Relaxed structures: Al2Si2O7

The outermost plane of Al on both faces of a (010) film of Al2Si2O7 was replaced by Sc, Ga or In. The film has 33 atoms in its cell. They relaxed, at the in-plane lattice that an earlier step gave it.

A (010) film of Al2Si2O7, about 12 Å thick (on the ordered crystal's own axes), relaxed in PBEsol:
33
Lattice="4.6452 0 0 -1.1917 5.7146 0 0 0 24.1587" pbc="T T F"
O 3.423 1.175 6.558
O 0.03 4.539 6.558
Al 0 0 6.928
O 1.727 2.857 7.332
Si 2.499 1.553 7.861
Si 0.955 4.161 7.861
O 1.108 0.66 8.22
O 2.345 5.055 8.22
O 3.311 1.671 9.293
O 0.143 4.044 9.293
Al 0 0 9.598
Al -0.596 2.857 10.511
O 0.572 1.317 10.729
O 2.881 4.398 10.729
O 2.323 0 12.079
Si 1.52 1.398 12.079
O 2.871 2.402 12.079
O 0.583 3.312 12.079
Si 1.933 4.316 12.079
O 0.572 1.317 13.43
O 2.881 4.398 13.43
Al -0.596 2.857 13.647
Al 0 0 14.56
O 3.311 1.671 14.866
O 0.143 4.044 14.866
O 1.108 0.66 15.939
O 2.345 5.055 15.939
Si 2.499 1.553 16.298
Si 0.955 4.161 16.298
O 1.727 2.857 16.826
Al 0 0 17.23
O 3.423 1.175 17.601
O 0.03 4.539 17.601

A (010) film of Al2Si2O7, about 12 Å thick (on the ordered crystal's own axes), relaxed in r2SCAN:
33
Lattice="4.6452 0 0 -1.1917 5.7146 0 0 0 24.1587" pbc="T T F"
O 3.417 1.161 6.608
O 0.037 4.554 6.608
Al 0 0 6.967
O 1.727 2.857 7.345
Si 2.484 1.563 7.886
Si 0.97 4.152 7.886
O 1.1 0.675 8.249
O 2.354 5.04 8.249
O 3.295 1.686 9.307
O 0.159 4.029 9.307
Al 0 0 9.619
Al -0.596 2.857 10.523
O 0.57 1.314 10.744
O 2.883 4.401 10.744
O 2.323 0 12.079
Si 1.528 1.39 12.079
O 2.87 2.388 12.079
O 0.583 3.327 12.079
Si 1.926 4.324 12.079
O 0.57 1.314 13.414
O 2.883 4.401 13.414
Al -0.596 2.857 13.635
Al 0 0 14.54
O 3.295 1.686 14.852
O 0.159 4.029 14.852
O 1.1 0.675 15.909
O 2.354 5.04 15.909
Si 2.484 1.563 16.273
Si 0.97 4.152 16.273
O 1.727 2.857 16.814
Al 0 0 17.192
O 3.417 1.161 17.55
O 0.037 4.554 17.55

A (010) film of Al2Si2O7, about 12 Å thick (on the ordered crystal's own axes), with Sc for the outermost Al, relaxed in PBEsol:
33
Lattice="4.6452 0 0 -1.1917 5.7146 0 0 0 24.0427" pbc="T T F"
O 3.223 1.342 6.41
O 0.23 4.373 6.41
Sc 0 0 6.522
O 1.727 2.857 7.755
Si 2.519 1.493 7.879
Si 0.935 4.222 7.879
O 1.151 0.529 8.085
O 2.303 5.186 8.085
O 3.399 1.586 9.275
O 0.054 4.129 9.275
Al 0 0 9.515
Al -0.596 2.857 10.473
O 0.63 1.326 10.65
O 2.824 4.389 10.65
O 2.323 0 12.021
Si 1.539 1.394 12.021
O 2.888 2.396 12.021
O 0.565 3.318 12.021
Si 1.915 4.321 12.021
O 0.63 1.326 13.393
O 2.824 4.389 13.393
Al -0.596 2.857 13.569
Al 0 0 14.528
O 3.399 1.586 14.768
O 0.054 4.129 14.768
O 1.151 0.529 15.958
O 2.303 5.186 15.958
Si 2.519 1.493 16.164
Si 0.935 4.222 16.164
O 1.727 2.857 16.288
Sc 0 0 17.521
O 3.223 1.342 17.632
O 0.23 4.373 17.632

A (010) film of Al2Si2O7, about 12 Å thick (on the ordered crystal's own axes), with Sc for the outermost Al, relaxed in r2SCAN:
33
Lattice="4.6452 0 0 -1.1917 5.7146 0 0 0 24.0427" pbc="T T F"
Sc 0 0 6.546
O 3.21 1.331 6.455
O 0.243 4.383 6.455
O 1.727 2.857 7.764
Si 2.503 1.5 7.911
Si 0.95 4.214 7.911
O 1.147 0.543 8.12
O 2.307 5.171 8.12
O 3.391 1.594 9.29
O 0.063 4.121 9.29
Al 0 0 9.532
Al -0.596 2.857 10.487
O 0.63 1.324 10.665
O 2.823 4.391 10.665
O 2.323 0 12.021
Si 1.548 1.385 12.021
O 2.889 2.381 12.021
O 0.564 3.334 12.021
Si 1.906 4.329 12.021
O 0.63 1.324 13.377
O 2.823 4.391 13.377
Al -0.596 2.857 13.556
Al 0 0 14.51
O 3.391 1.594 14.753
O 0.063 4.121 14.753
O 1.147 0.543 15.922
O 2.307 5.171 15.922
Si 2.503 1.5 16.131
Si 0.95 4.214 16.131
O 1.727 2.857 16.279
Sc 0 0 17.497
O 3.21 1.331 17.588
O 0.243 4.383 17.588

A (010) film of Al2Si2O7, about 12 Å thick (on the ordered crystal's own axes), with Ga for the outermost Al, relaxed in PBEsol:
33
Lattice="4.6452 0 0 -1.1917 5.7146 0 0 0 24.0427" pbc="T T F"
O 3.376 1.23 6.446
O 0.078 4.485 6.446
Ga 0 0 6.73
O 1.727 2.857 7.337
Si 2.503 1.539 7.824
Si 0.95 4.176 7.824
O 1.143 0.617 8.167
O 2.31 5.097 8.167
O 3.336 1.669 9.236
O 0.117 4.046 9.236
Al 0 0 9.524
Al -0.596 2.857 10.463
O 0.58 1.317 10.667
O 2.873 4.398 10.667
O 2.323 0 12.021
Si 1.521 1.395 12.021
O 2.873 2.4 12.021
O 0.581 3.314 12.021
Si 1.933 4.319 12.021
O 0.58 1.317 13.376
O 2.873 4.398 13.376
Al -0.596 2.857 13.58
Al 0 0 14.519
O 3.336 1.669 14.807
O 0.117 4.046 14.807
O 1.143 0.617 15.876
O 2.31 5.097 15.876
Si 2.503 1.539 16.219
Si 0.95 4.176 16.219
O 1.727 2.857 16.706
Ga 0 0 17.313
O 3.376 1.23 17.596
O 0.078 4.485 17.596

A (010) film of Al2Si2O7, about 12 Å thick (on the ordered crystal's own axes), with Ga for the outermost Al, relaxed in r2SCAN:
33
Lattice="4.6452 0 0 -1.1917 5.7146 0 0 0 24.0427" pbc="T T F"
O 3.367 1.212 6.497
O 0.087 4.503 6.497
Ga 0 0 6.772
O 1.727 2.857 7.341
Si 2.487 1.551 7.849
Si 0.967 4.164 7.849
O 1.133 0.639 8.2
O 2.32 5.076 8.2
O 3.321 1.683 9.249
O 0.133 4.032 9.249
Al 0 0 9.545
Al -0.596 2.857 10.474
O 0.577 1.314 10.683
O 2.877 4.4 10.683
O 2.323 0 12.021
Si 1.528 1.387 12.021
O 2.872 2.385 12.021
O 0.582 3.329 12.021
Si 1.925 4.327 12.021
O 0.577 1.314 13.359
O 2.877 4.4 13.359
Al -0.596 2.857 13.569
Al 0 0 14.498
O 3.321 1.683 14.794
O 0.133 4.032 14.794
O 1.133 0.639 15.843
O 2.32 5.076 15.843
Si 2.487 1.551 16.194
Si 0.967 4.164 16.194
O 1.727 2.857 16.702
Ga 0 0 17.27
O 3.367 1.212 17.546
O 0.087 4.503 17.546

A (010) film of Al2Si2O7, about 12 Å thick (on the ordered crystal's own axes), with In for the outermost Al, relaxed in PBEsol:
33
Lattice="4.6452 0 0 -1.1917 5.7146 0 0 0 24.0427" pbc="T T F"
In 0 0 6.397
O 3.213 1.358 6.362
O 0.241 4.357 6.362
O 1.727 2.857 7.607
Si 2.513 1.487 7.878
Si 0.94 4.227 7.878
O 1.179 0.514 8.122
O 2.274 5.201 8.122
O 3.392 1.631 9.259
O 0.062 4.083 9.259
Al 0 0 9.503
Al -0.596 2.857 10.477
O 0.615 1.321 10.654
O 2.839 4.394 10.654
O 2.323 0 12.021
Si 1.531 1.392 12.021
O 2.882 2.397 12.021
O 0.571 3.318 12.021
Si 1.923 4.323 12.021
O 0.615 1.321 13.389
O 2.839 4.394 13.389
Al -0.596 2.857 13.565
Al 0 0 14.539
O 3.392 1.631 14.784
O 0.062 4.083 14.784
O 1.179 0.514 15.921
O 2.274 5.201 15.921
Si 2.513 1.487 16.164
Si 0.94 4.227 16.164
O 1.727 2.857 16.435
In 0 0 17.645
O 3.213 1.358 17.681
O 0.241 4.357 17.681

A (010) film of Al2Si2O7, about 12 Å thick (on the ordered crystal's own axes), with In for the outermost Al, relaxed in r2SCAN:
33
Lattice="4.6452 0 0 -1.1917 5.7146 0 0 0 24.0427" pbc="T T F"
In 0 0 6.44
O 3.201 1.336 6.409
O 0.252 4.378 6.409
O 1.727 2.857 7.612
Si 2.496 1.5 7.907
Si 0.958 4.215 7.907
O 1.172 0.537 8.16
O 2.281 5.177 8.16
O 3.382 1.641 9.271
O 0.072 4.074 9.271
Al 0 0 9.522
Al -0.596 2.857 10.489
O 0.613 1.319 10.67
O 2.841 4.396 10.67
O 2.323 0 12.021
Si 1.539 1.384 12.021
O 2.883 2.381 12.021
O 0.571 3.334 12.021
Si 1.914 4.331 12.021
O 0.613 1.319 13.372
O 2.841 4.396 13.372
Al -0.596 2.857 13.554
Al 0 0 14.521
O 3.382 1.641 14.772
O 0.072 4.074 14.772
O 1.172 0.537 15.883
O 2.281 5.177 15.883
Si 2.496 1.5 16.136
Si 0.958 4.215 16.136
O 1.727 2.857 16.431
In 0 0 17.602
O 3.201 1.336 17.633
O 0.252 4.378 17.633
